Relaxed structures: Ag5Ga4

Films of Ag5Ga4 with (110) faces were cut to different thicknesses. Each has the bulk's composition, and bare surfaces. The in-plane lattice was held at the bulk's, and all atoms relaxed.

Ag5Ga4 (I4/mmm), relaxed in r2SCAN:
{"group": "I4/mmm", "cell": {"a": 10.016, "c": 3.106}, "sites": [["Ag", "2a", 0, 0, 0], ["Ag", "8h", 0.1658, 0.1658, 0.5], ["Ga", "8i", 0, 0.3323, 0]]}

Ag5Ga4 (I4/mmm), relaxed in PBEsol:
{"group": "I4/mmm", "cell": {"a": 9.893, "c": 3.099}, "sites": [["Ag", "2a", 0, 0, 0], ["Ag", "8h", 0.1661, 0.1661, 0.5], ["Ga", "8i", 0, 0.3302, 0]]}

The (110) surface of Ag5Ga4 (I4/mmm), 7.0 Å film, relaxed in r2SCAN:
9
Lattice="3.1055 0 0 -1.5528 7.0828 0 0 0 17.6462" pbc="T T F"
Ag 0 0 6.41
Ga 1.553 2.365 6.395
Ga 0 4.718 6.395
Ag 1.553 0 8.823
Ag 0 2.371 8.823
Ag 1.553 4.712 8.823
Ag 0 0 11.236
Ga 1.553 2.365 11.251
Ga 0 4.718 11.251

The (110) surface of Ag5Ga4 (I4/mmm), 7.0 Å film, relaxed in PBEsol:
9
Lattice="3.0993 0 0 -1.5496 6.9951 0 0 0 17.6462" pbc="T T F"
Ag 0 0 6.447
Ga 1.55 2.314 6.442
Ga 0 4.682 6.442
Ag 1.55 0 8.823
Ag 0 2.342 8.823
Ag 1.55 4.653 8.823
Ag 0 0 11.199
Ga 1.55 2.314 11.204
Ga 0 4.682 11.204

The (110) surface of Ag5Ga4 (I4/mmm), 14.0 Å film, relaxed in r2SCAN:
18
Lattice="3.1055 0 0 -1.5528 7.0828 0 0 0 24.6413" pbc="T T F"
Ag 0 0 6.302
Ga 1.553 2.354 6.435
Ga 0 4.728 6.435
Ag 1.553 0 8.687
Ag 0 2.357 8.86
Ag 1.553 4.726 8.86
Ag 0 0 11.092
Ga 1.553 2.341 11.174
Ga 0 4.741 11.174
Ag 1.553 0 13.549
Ga 0 2.341 13.467
Ga 1.553 4.741 13.467
Ag 1.553 2.357 15.781
Ag 0 4.726 15.781
Ag 0 0 15.955
Ga 0 2.354 18.207
Ga 1.553 4.728 18.207
Ag 1.553 0 18.34

The (110) surface of Ag5Ga4 (I4/mmm), 14.0 Å film, relaxed in PBEsol:
18
Lattice="3.0993 0 0 -1.5496 6.9951 0 0 0 24.6413" pbc="T T F"
Ag 0 0 6.4
Ga 1.55 2.306 6.515
Ga 0 4.689 6.515
Ag 1.55 0 8.752
Ag 0 2.33 8.9
Ag 1.55 4.665 8.9
Ag 0 0 11.12
Ga 1.55 2.298 11.172
Ga 0 4.698 11.172
Ag 1.55 0 13.522
Ga 0 2.298 13.47
Ga 1.55 4.698 13.47
Ag 1.55 2.33 15.742
Ag 0 4.665 15.742
Ag 0 0 15.889
Ga 0 2.306 18.126
Ga 1.55 4.689 18.126
Ag 1.55 0 18.241

The (110) surface of Ag5Ga4 (I4/mmm), 21.0 Å film, relaxed in r2SCAN:
27
Lattice="3.1055 0 0 -1.5528 7.0828 0 0 0 31.6363" pbc="T T F"
Ag 0 0 6.173
Ga 1.553 2.361 6.505
Ga 0 4.722 6.505
Ag 1.553 0 8.53
Ag 0 2.347 8.935
Ag 1.553 4.736 8.935
Ag 0 0 10.939
Ga 1.553 2.337 11.25
Ga 0 4.745 11.25
Ag 1.553 0 13.403
Ga 0 2.334 13.533
Ga 1.553 4.749 13.533
Ag 0 0 15.818
Ag 1.553 2.349 15.818
Ag 0 4.733 15.818
Ga 0 2.334 18.104
Ga 1.553 4.749 18.104
Ag 1.553 0 18.233
Ga 1.553 2.337 20.386
Ga 0 4.745 20.386
Ag 0 0 20.697
Ag 0 2.347 22.701
Ag 1.553 4.736 22.701
Ag 1.553 0 23.106
Ga 1.553 2.361 25.131
Ga 0 4.722 25.131
Ag 0 0 25.464

The (110) surface of Ag5Ga4 (I4/mmm), 21.0 Å film, relaxed in PBEsol:
27
Lattice="3.0993 0 0 -1.5496 6.9951 0 0 0 31.6363" pbc="T T F"
Ag 0 0 6.326
Ga 1.55 2.31 6.61
Ga 0 4.685 6.61
Ag 1.55 0 8.656
Ag 0 2.323 9
Ag 1.55 4.672 9
Ag 0 0 11.028
Ga 1.55 2.293 11.273
Ga 0 4.702 11.273
Ag 1.55 0 13.439
Ga 0 2.294 13.56
Ga 1.55 4.701 13.56
Ag 0 0 15.818
Ag 1.55 2.325 15.818
Ag 0 4.67 15.818
Ga 0 2.294 18.076
Ga 1.55 4.701 18.076
Ag 1.55 0 18.197
Ga 1.55 2.293 20.363
Ga 0 4.702 20.363
Ag 0 0 20.608
Ag 0 2.323 22.637
Ag 1.55 4.672 22.637
Ag 1.55 0 22.981
Ga 1.55 2.31 25.026
Ga 0 4.685 25.026
Ag 0 0 25.31
